YSn3As4 (Pm-3m)

YSn3As4 was modelled from SnAs (Fm-3m) by replacing 25% of the Sn by Y in an ordered pattern.

Method
The geometry is from r2SCAN (VASP, 450 eV cutoff) under symmetry constraints. Values from PBEsol (VASP), the machine-learned potential PET-OMAD-S and LDA (GPAW) follow a separate relaxation.

Computing times, on virtual CPUs of a shared AMD EPYC server
Method | k-points | One run
r2SCAN (VASP) | 7×7×7 | not given
PBEsol (VASP) | 7×7×7 | not given
LDA (GPAW) | 7×7×7 | 1.8 min on 2 CPUs
OFR2 (VASP) | 7×7×7 | not given
HSE06 (VASP) | 6×6×6 | not given
PET-OMAD-S | n/a | under 1 s on 1 CPU
One run is the wall time to compute the 8-atom cell from scratch, at fixed geometry with those k-points, plus any analysis of its bands, orbitals and charges, which differs between methods. HSE06 (VASP) takes its exact exchange from every second k-point along each axis.

The density of states is a broadened average over interpolated bands, and can be 20% or more from the value at the Fermi level itself.

Structure
{"space_group": "Pm-3m (No. 221)", "abc_angstrom": [5.793, 5.793, 5.793], "angles": [90, 90, 90], "sites": [["As", "1b", 0.5, 0.5, 0.5], ["As", "3d", 0, 0, 0.5], ["Y", "1a", 0, 0, 0], ["Sn", "3c", 0, 0.5, 0.5]]}

Stability
At 0 K, PBEsol finds a vibration that is very soft or unstable. Its r2SCAN energy of mixing from SnAs and YAs in the Fm-3m structure is +65 meV/atom.

Properties
Formation energy (eV/atom): r2SCAN gives −0.435, PBEsol gives −0.399, LDA gives −0.404
Volume per atom (Å³): r2SCAN gives 24.30, PBEsol gives 23.78, PET-OMAD-S gives 23.73, LDA gives 23.13
Bulk modulus (GPa): PBEsol gives 75, PET-OMAD-S gives 71, LDA gives 79
Density of states within 0.4 eV of E_F (states/eV per atom): r2SCAN gives 0.29, PBEsol gives 0.33, LDA gives 0.32
Shear modulus (GPa): PBEsol gives 38, PET-OMAD-S gives 27, LDA gives 40
Debye temperature from elasticity (K): PBEsol gives 280, PET-OMAD-S gives 237, LDA gives 286

It has no band gap in r2SCAN. It has none in HSE06 either.